Relaxed structures: In4PAs2Sb

One point defect at a time was put into In4PAs2Sb: As-on-Sb antisite; As interstitial. The perfect cell has 32 atoms. Its lattice was held, and the atoms relaxed.

A neutral As-on-Sb antisite in In4PAs2Sb (I-4), 32-atom cell, relaxed in r2SCAN:
{"group": "I-4", "cell": {"a": 8.726, "c": 24.649}, "sites": [["As", "2a", 0, 0, 0], ["As", "4e", 0, 0, 0.2522], ["As", "4f", 0, 0.5, 0.0001], ["As", "8g", 0.2475, 0.7525, 0.876], ["In", "8g", 0.005, 0.7495, 0.0621], ["In", "8g", 0.0055, 0.2375, 0.8149], ["In", "8g", 0.0057, 0.7381, 0.5657], ["In", "8g", 0.006, 0.2422, 0.3173], ["P", "8g", 0.247, 0.753, 0.1238], ["Sb", "2b", 0, 0, 0.5], ["Sb", "2c", 0, 0.5, 0.25], ["Sb", "2d", 0, 0.5, 0.75]]}

A neutral As-on-Sb antisite in In4PAs2Sb (I-4), 32-atom cell, relaxed in PBEsol:
{"group": "I-4", "cell": {"a": 8.687, "c": 24.552}, "sites": [["As", "2a", 0, 0, 0], ["As", "4e", 0, 0, 0.2523], ["As", "4f", 0, 0.5, 0.0002], ["As", "8g", 0.2476, 0.2476, 0.124], ["In", "8g", 0.0052, 0.7496, 0.0622], ["In", "8g", 0.0057, 0.2374, 0.815], ["In", "8g", 0.0059, 0.7381, 0.5658], ["In", "8g", 0.0063, 0.2422, 0.3174], ["P", "8g", 0.2469, 0.753, 0.1238], ["Sb", "2b", 0, 0, 0.5], ["Sb", "2c", 0, 0.5, 0.25], ["Sb", "2d", 0, 0.5, 0.75]]}

A neutral As interstitial in In4PAs2Sb (I-4), 32-atom cell, spin-polarized, relaxed in r2SCAN:
33
Lattice="6.1699 -6.1699 0 6.1699 6.1699 0 6.1699 0 12.3247" pbc="T T T"
As 6.121 0.066 0.021
In 10.994 1.686 1.407
In 7.396 -1.605 1.582
In 4.705 1.578 1.647
In 7.565 4.774 1.609
As 10.242 -0.65 2.123
P 6.049 -3.111 3.13
As 3.081 0.045 3.079
P 6.212 3.11 3.093
As 8.529 -0.523 3.803
In 7.731 -4.504 4.512
In 4.581 -1.55 4.588
In 10.83 -1.799 4.723
In 7.697 1.788 4.666
Sb 12.344 0.04 6.142
As 9.265 3.182 6.215
As 9.216 -3.184 6.255
Sb 6.107 0.084 6.262
In 10.736 1.635 7.745
In 7.792 -1.557 7.758
In 13.942 -1.525 7.815
In 10.617 -4.629 7.928
P 9.332 0.002 9.128
As 12.325 -3.065 9.252
As 12.34 3.112 9.26
P 15.369 -0.026 9.351
In 7.828 1.484 10.548
In 10.836 -1.388 10.687
In 13.83 1.474 10.741
In 10.876 4.773 10.756
As 6.32 0.129 12.165
Sb 9.197 -2.972 12.294
Sb 15.404 -3.043 12.318

A neutral As interstitial in In4PAs2Sb (I-4), 32-atom cell, spin-polarized, relaxed in PBEsol (doubtful):
33
Lattice="6.1429 -6.1429 0 6.1429 6.1429 0 6.1429 0 12.2758" pbc="T T T"
Sb 3.03 -3.003 0.008
In 7.332 -1.585 1.536
In 10.883 1.59 1.526
In 4.68 1.587 1.644
In 7.543 4.765 1.574
As 10.164 -0.802 2.142
P 6.022 -3.087 3.115
As 3.075 0.043 3.063
P 6.214 3.109 3.056
As 8.405 -0.61 3.854
In 7.729 -4.444 4.472
In 4.586 -1.524 4.582
In 7.728 1.783 4.589
In 10.872 -1.739 4.698
Sb 12.331 0.099 6.136
As 9.202 -3.105 6.189
Sb 6.101 0.135 6.216
As 9.238 3.174 6.186
In 7.745 -1.532 7.709
In 10.671 1.624 7.739
In 13.884 -1.518 7.781
In 10.558 -4.584 7.873
P 9.283 -0.021 9.109
As 12.272 -3.056 9.208
As 12.289 3.108 9.219
P 15.31 -0.018 9.297
In 7.767 1.453 10.511
In 10.782 -1.414 10.658
In 13.779 1.475 10.686
In 10.822 4.755 10.709
As 6.241 0.141 12.149
Sb 15.32 -3.031 12.257
As 12.217 0.09 12.271
